Relaxed structures: HfZr3P4

In HfZr3P4, one P atom in 16 (next to 2 Hf and 4 Zr) was replaced by As or Sb. All runs used one cell of 32 atoms, in which the atoms and the lattice relaxed.

HfZr3P4 (Pm-3m), relaxed in HSE06:
{"group": "Pm-3m", "cell": {"a": 5.25}, "sites": [["Hf", "1a", 0, 0, 0], ["P", "1b", 0.5, 0.5, 0.5], ["P", "3d", 0, 0, 0.5], ["Zr", "3c", 0, 0.5, 0.5]]}

HfZr3P4 (Pm-3m), relaxed in HISS:
{"group": "Pm-3m", "cell": {"a": 5.242}, "sites": [["Hf", "1a", 0, 0, 0], ["P", "1b", 0.5, 0.5, 0.5], ["P", "3d", 0, 0, 0.5], ["Zr", "3c", 0, 0.5, 0.5]]}

As substituting for P (next to 2 Hf and 4 Zr) in HfZr3P4 (Pm-3m), 1 in 16, relaxed in r2SCAN:
{"group": "I4/mmm", "cell": {"a": 10.572, "c": 10.571}, "sites": [["As", "2b", 0, 0, 0.5], ["Hf", "4d", 0, 0.5, 0.25], ["Hf", "4e", 0, 0, 0.2423], ["P", "2a", 0, 0, 0], ["P", "4c", 0, 0.5, 0], ["P", "8h", 0.2499, 0.2499, 0.5], ["P", "16n", 0, 0.2498, 0.2501], ["Zr", "8f", 0.25, 0.25, 0.25], ["Zr", "8i", 0, 0.2503, 0], ["Zr", "8j", 0, 0.258, 0.5]]}

As substituting for P (next to 2 Hf and 4 Zr) in HfZr3P4 (Pm-3m), 1 in 16, relaxed in PBEsol:
{"group": "I4/mmm", "cell": {"a": 10.464, "c": 10.463}, "sites": [["As", "2b", 0, 0, 0.5], ["Hf", "4d", 0, 0.5, 0.25], ["Hf", "4e", 0, 0, 0.2425], ["P", "2a", 0, 0, 0], ["P", "4c", 0, 0.5, 0], ["P", "8h", 0.2498, 0.2498, 0.5], ["P", "16n", 0, 0.2498, 0.2501], ["Zr", "8f", 0.25, 0.25, 0.25], ["Zr", "8i", 0, 0.2502, 0], ["Zr", "8j", 0, 0.2578, 0.5]]}

As substituting for P (next to 2 Hf and 4 Zr) in HfZr3P4 (Pm-3m), 1 in 16, relaxed in r2SCAN+SOC:
{"group": "I4/mmm", "cell": {"a": 10.57, "c": 10.569}, "sites": [["As", "2b", 0, 0, 0.5], ["Hf", "4d", 0, 0.5, 0.25], ["Hf", "4e", 0, 0, 0.2423], ["P", "2a", 0, 0, 0], ["P", "4c", 0, 0.5, 0], ["P", "8h", 0.2499, 0.2499, 0.5], ["P", "16n", 0, 0.2499, 0.2501], ["Zr", "8f", 0.25, 0.25, 0.25], ["Zr", "8i", 0, 0.2502, 0], ["Zr", "8j", 0, 0.2579, 0.5]]}

As substituting for P (next to 2 Hf and 4 Zr) in HfZr3P4 (Pm-3m), 1 in 16, relaxed in HSE06:
{"group": "I4/mmm", "cell": {"a": 10.524, "c": 10.523}, "sites": [["As", "2b", 0, 0, 0.5], ["Hf", "4d", 0, 0.5, 0.25], ["Hf", "4e", 0, 0, 0.2424], ["P", "2a", 0, 0, 0], ["P", "4c", 0, 0.5, 0], ["P", "8h", 0.2498, 0.2498, 0.5], ["P", "16n", 0, 0.2498, 0.2501], ["Zr", "8f", 0.25, 0.25, 0.25], ["Zr", "8i", 0, 0.2502, 0], ["Zr", "8j", 0, 0.2582, 0.5]]}

As substituting for P (next to 2 Hf and 4 Zr) in HfZr3P4 (Pm-3m), 1 in 16, relaxed in HISS:
{"group": "I4/mmm", "cell": {"a": 10.506, "c": 10.505}, "sites": [["As", "2b", 0, 0, 0.5], ["Hf", "4d", 0, 0.5, 0.25], ["Hf", "4e", 0, 0, 0.2424], ["P", "2a", 0, 0, 0], ["P", "4c", 0, 0.5, 0], ["P", "8h", 0.2498, 0.2498, 0.5], ["P", "16n", 0, 0.2498, 0.2501], ["Zr", "8f", 0.25, 0.25, 0.25], ["Zr", "8i", 0, 0.2502, 0], ["Zr", "8j", 0, 0.2581, 0.5]]}

Sb substituting for P (next to 2 Hf and 4 Zr) in HfZr3P4 (Pm-3m), 1 in 16, relaxed in r2SCAN:
{"group": "I4/mmm", "cell": {"a": 10.626, "c": 10.622}, "sites": [["Hf", "4d", 0, 0.5, 0.25], ["Hf", "4e", 0, 0, 0.2335], ["P", "2a", 0, 0, 0], ["P", "4c", 0, 0.5, 0], ["P", "8h", 0.2498, 0.2498, 0.5], ["P", "16n", 0, 0.2498, 0.2501], ["Sb", "2b", 0, 0, 0.5], ["Zr", "8f", 0.25, 0.25, 0.25], ["Zr", "8i", 0, 0.2503, 0], ["Zr", "8j", 0, 0.2666, 0.5]]}

Sb substituting for P (next to 2 Hf and 4 Zr) in HfZr3P4 (Pm-3m), 1 in 16, relaxed in PBEsol:
{"group": "I4/mmm", "cell": {"a": 10.516, "c": 10.513}, "sites": [["Hf", "4d", 0, 0.5, 0.25], ["Hf", "4e", 0, 0, 0.2338], ["P", "2a", 0, 0, 0], ["P", "4c", 0, 0.5, 0], ["P", "8h", 0.2496, 0.2496, 0.5], ["P", "16n", 0, 0.2496, 0.2502], ["Sb", "2b", 0, 0, 0.5], ["Zr", "8f", 0.25, 0.25, 0.25], ["Zr", "8i", 0, 0.2503, 0], ["Zr", "8j", 0, 0.2663, 0.5]]}

Sb substituting for P (next to 2 Hf and 4 Zr) in HfZr3P4 (Pm-3m), 1 in 16, relaxed in r2SCAN+SOC:
{"group": "I4/mmm", "cell": {"a": 10.623, "c": 10.621}, "sites": [["Hf", "4d", 0, 0.5, 0.25], ["Hf", "4e", 0, 0, 0.2334], ["P", "2a", 0, 0, 0], ["P", "4c", 0, 0.5, 0], ["P", "8h", 0.2498, 0.2498, 0.5], ["P", "16n", 0, 0.2498, 0.2501], ["Sb", "2b", 0, 0, 0.5], ["Zr", "8f", 0.25, 0.25, 0.25], ["Zr", "8i", 0, 0.25, 0], ["Zr", "8j", 0, 0.2666, 0.5]]}

Sb substituting for P (next to 2 Hf and 4 Zr) in HfZr3P4 (Pm-3m), 1 in 16, relaxed in HSE06:
{"group": "I4/mmm", "cell": {"a": 10.576, "c": 10.574}, "sites": [["Hf", "4d", 0, 0.5, 0.25], ["Hf", "4e", 0, 0, 0.2337], ["P", "2a", 0, 0, 0], ["P", "4c", 0, 0.5, 0], ["P", "8h", 0.2497, 0.2497, 0.5], ["P", "16n", 0, 0.2498, 0.2502], ["Sb", "2b", 0, 0, 0.5], ["Zr", "8f", 0.25, 0.25, 0.25], ["Zr", "8i", 0, 0.2502, 0], ["Zr", "8j", 0, 0.2667, 0.5]]}

Sb substituting for P (next to 2 Hf and 4 Zr) in HfZr3P4 (Pm-3m), 1 in 16, relaxed in HISS:
{"group": "I4/mmm", "cell": {"a": 10.56, "c": 10.557}, "sites": [["Hf", "4d", 0, 0.5, 0.25], ["Hf", "4e", 0, 0, 0.2337], ["P", "2a", 0, 0, 0], ["P", "4c", 0, 0.5, 0], ["P", "8h", 0.2498, 0.2498, 0.5], ["P", "16n", 0, 0.2498, 0.2501], ["Sb", "2b", 0, 0, 0.5], ["Zr", "8f", 0.25, 0.25, 0.25], ["Zr", "8i", 0, 0.2503, 0], ["Zr", "8j", 0, 0.2667, 0.5]]}
